Relaxed structures: Ga2AlN3

Shear strain was applied to Ga2AlN3 between [1-100] and [0001]. The strain is the decrease of the right angle between them, in hundredths of a radian. Indices refer to the conventional cell of the ordered crystal (P3m1). On the cubic axes of the simpler crystal in which Al and Ga aren't told apart, [0001] is of the type <111> and [1-100] is of the type <211>. Only the atoms relaxed in the strained cells.

Ga2AlN3 (P3m1), +2.25% shear strain between [1-100] and [0001], relaxed in PBE (VASP):
{"group": "Cm", "cell": {"a": 5.512, "b": 3.182, "c": 7.796, "beta": 91.29}, "sites": [["Al", "2a", 0.4999, 0.5, 0.0002], ["Ga", "2a", 0.1655, 0.5, 0.6693], ["Ga", "2a", 0.3324, 0, 0.3305], ["N", "2a", 0.0005, 0, 0.7567], ["N", "2a", 0.1673, 0.5, 0.417], ["N", "2a", 0.3344, 0, 0.0762]]}

Ga2AlN3 (P3m1), +4.5% shear strain between [1-100] and [0001], relaxed in PBE (VASP):
{"group": "Cm", "cell": {"a": 5.513, "b": 3.182, "c": 7.797, "beta": 92.58}, "sites": [["Al", "2a", 0.4998, 0.5, 0.0002], ["Ga", "2a", 0.1642, 0.5, 0.6693], ["Ga", "2a", 0.3315, 0, 0.3305], ["N", "2a", 0.0009, 0, 0.7567], ["N", "2a", 0.168, 0.5, 0.4171], ["N", "2a", 0.3356, 0, 0.0763]]}

Ga2AlN3 (P3m1), +6.75% shear strain between [1-100] and [0001], relaxed in PBE (VASP):
{"group": "Cm", "cell": {"a": 5.514, "b": 3.182, "c": 7.8, "beta": 93.87}, "sites": [["Al", "2a", 0.4997, 0.5, 0.0002], ["Ga", "2a", 0.1629, 0.5, 0.6692], ["Ga", "2a", 0.3306, 0, 0.3304], ["N", "2a", 0.0013, 0, 0.7567], ["N", "2a", 0.1687, 0.5, 0.4171], ["N", "2a", 0.3367, 0, 0.0763]]}
